Relaxed structures: NdPt2Si2

Superlattices of NdPt2Si2 and NdPt2Ge2 were built with (001) interfaces. Each has n planes of Si and then n of Ge, and n was varied. Each stands free: its atoms and lattice relaxed, so the two kinds of layer share one in-plane lattice. The two pure crystals are given unstrained, in the same structure.

NdPt2Si2 (I4/mmm), spin-polarized, relaxed in PBEsol (VASP):
{"group": "I4/mmm", "cell": {"a": 4.116, "c": 10.14}, "sites": [["Nd", "2a", 0, 0, 0], ["Pt", "4d", 0, 0.5, 0.25], ["Si", "4e", 0, 0, 0.3831]]}

NdPt2Si2 (I4/mmm), spin-polarized, relaxed in mBEEF (VASP):
{"group": "I4/mmm", "cell": {"a": 4.203, "c": 9.819}, "sites": [["Nd", "2a", 0, 0, 0], ["Pt", "4d", 0, 0.5, 0.25], ["Si", "4e", 0, 0, 0.3777]]}

NdPt2SiGe (I4mm), 1 + 1 superlattice, spin-polarized, unstable to distortion according to a learned potential, relaxed in r2SCAN (VASP):
{"group": "I4mm", "cell": {"a": 4.288, "c": 10.124}, "sites": [["Ge", "2a", 0, 0, 0.3814], ["Nd", "2a", 0, 0, 0.9999], ["Pt", "4b", 0, 0.5, 0.2445], ["Si", "2a", 0, 0, 0.6297]]}

NdPt2Ge2 (I4/mmm), spin-polarized, unstable to distortion according to a learned potential, relaxed in PBEsol (VASP):
{"group": "I4/mmm", "cell": {"a": 4.269, "c": 10.242}, "sites": [["Ge", "4e", 0, 0, 0.3781], ["Nd", "2a", 0, 0, 0], ["Pt", "4d", 0, 0.5, 0.25]]}

NdPt2Ge2 (I4/mmm), spin-polarized, unstable to distortion according to a learned potential, relaxed in mBEEF (VASP):
{"group": "I4/mmm", "cell": {"a": 4.38, "c": 9.92}, "sites": [["Ge", "4e", 0, 0, 0.3697], ["Nd", "2a", 0, 0, 0], ["Pt", "4d", 0, 0.5, 0.25]]}
